Tetragonal Nb2WGe2 from first principles

This crystal was derived from Ti2WGe2 (P4/mbm) by replacing Ti by Nb.

Method
Structure relaxed by r2SCAN in a DFT program. Relaxed separately: the hybrid HSEsol, PBEsol and the machine-learned potential PET-OMat-S.

Computing times, on virtual CPUs of a shared Intel Xeon server
Method | k-points | One run
r2SCAN | 5×5×9 | 75 s on 1 CPU
PBEsol | 5×5×9 | 47 s on 1 CPU
r2SCAN+SOC | 5×5×9 | 1.8 min on 2 CPUs
HSEsol | 5×5×9 | 87 s on 6 CPUs
PET-OMat-S | n/a | under 1 s on 1 CPU
PBEsol+DMFT (w2dynamics) | 10×6×6 | not given
One run is the wall time to compute the 10-atom cell from scratch, at fixed geometry with those k-points, plus any analysis of its bands, orbitals and charges, which differs between methods. DMFT's k-points and times are for primitive cells, which can have fewer atoms, and one run covers its bands and all the iterations of its loop.

HSEsol tends to make a metal's bands too wide and its moments too large, so a GGA is often nearer to measurement. HSEsol is HSE06's screened hybrid on PBEsol in place of PBE. The density of states is a broadened average over interpolated bands, and can be 20% or more from the value at the Fermi level itself.

Structure
The crystal is tetragonal (P4/mbm). Its primitive cell in POSCAR format:
Nb2WGe2
1.0
6.7139 0 0
0 6.7139 0
0 0 3.587
Nb Ge W
4 4 2
Direct
0.1658 0.6658 0
0.8342 0.3342 0
0.3342 0.1658 0
0.6658 0.8342 0
0.3643 0.8643 0.5
0.6357 0.1357 0.5
0.1357 0.3643 0.5
0.8643 0.6357 0.5
0 0 0.5
0.5 0.5 0.5

Properties
Property | r2SCAN | HSEsol | PBEsol | PET-OMat-S
Formation energy (eV/atom) | −0.241 | n/a | −0.278 | −0.182
Volume per atom (Å³) | 16.17 | 15.69 | 15.89 | 16.50
Bulk modulus (GPa) | 206 | n/a | 210 | 186
Density of states at E_F (states/eV per atom) | 0.56 | 0.45 | 0.60 | n/a
Shear modulus (GPa) | 105 | n/a | 105 | 83
Debye temperature from elasticity (K) | 414 | n/a | 413 | 369
Highest phonon at Γ (cm⁻¹) | n/a | n/a | 306 | 285

It has no band gap in r2SCAN, and the states at the Fermi level are mainly Nb d and W d. It has none in HSEsol either. Dynamical mean-field theory (PBEsol+DMFT in w2dynamics; U = 3 eV and J = 0.48 eV on Nb d) describes the paramagnet at 600 K. Such results depend on U and J. The paramagnet is a Fermi liquid. It has a mass enhancement of 1.1 and no large unscreened d moment.

Stability
At 0 K, PBEsol finds no imaginary vibration at the zone centre.